Crystal record: Cr2CO (R-3m)

Cr2CO was modelled from V2CO (R-3m; itself made from CrN by substitution) by replacing V by Cr.

We optimised the atoms and lattice with plane-wave LDA in VASP, keeping the symmetry. For comparison we relaxed it with the machine-learned potential PET-OMat-S.

Computing times, on virtual CPUs of a shared server
Method | k-points | One run
LDA (VASP) | 14×14×14 | 4 min on 1 CPU
PET-OMat-S | n/a | under 1 s on 1 CPU
One run is the wall time to compute the 4-atom cell from scratch, at fixed geometry with those k-points, plus any analysis of its bands, orbitals and charges, which differs between methods.

The density of states is a broadened average over interpolated bands, and can be 20% or more from the value at the Fermi level itself. The formation energy's elemental references include diamond-cubic C. The Fermi velocity is from interpolated bands, which at times puts it 10 to 20% too low. Bulk Cr2CO was computed with parallel spins. At its relaxed geometry under LDA, the lower of two antiparallel starts ends about 65 meV per magnetic atom lower, so the moment, gap and stability given are not the ground state's.

The crystal is trigonal (R-3m). Its primitive cell in JSON:
{"lattice_angstrom": [[1.4469, 2.5062, 0.0], [-1.4469, 2.5062, 0.0], [0.0, -1.6708, 4.6584]], "species": ["C", "O", "Cr", "Cr"], "fractional": [[0.0, 0.0, 0.0], [0.5, 0.5, 0.5], [0.2652, 0.2652, 0.7955], [0.7348, 0.7348, 0.2045]]}

Property | LDA | PET-OMat-S
Formation energy (eV/atom) | −0.717 | n/a
Spin moment per atom (μB) | 0.35 | n/a
Volume per atom (Å³) | 8.45 | 10.15
Bulk modulus (GPa) | n/a | 143
Density of states at E_F (states/eV per atom) | 1.17 | n/a
Mean Fermi velocity (10⁵ m/s) | 2.0 | n/a

It has no band gap in LDA, and the states at the Fermi level are mainly Cr d. Local-orbital PBE in the program CP2K disagrees on the spin moment per atom, giving 0.69 μB.

At 0 K, PET-OMat-S finds no imaginary vibration in a supercell of 32 atoms.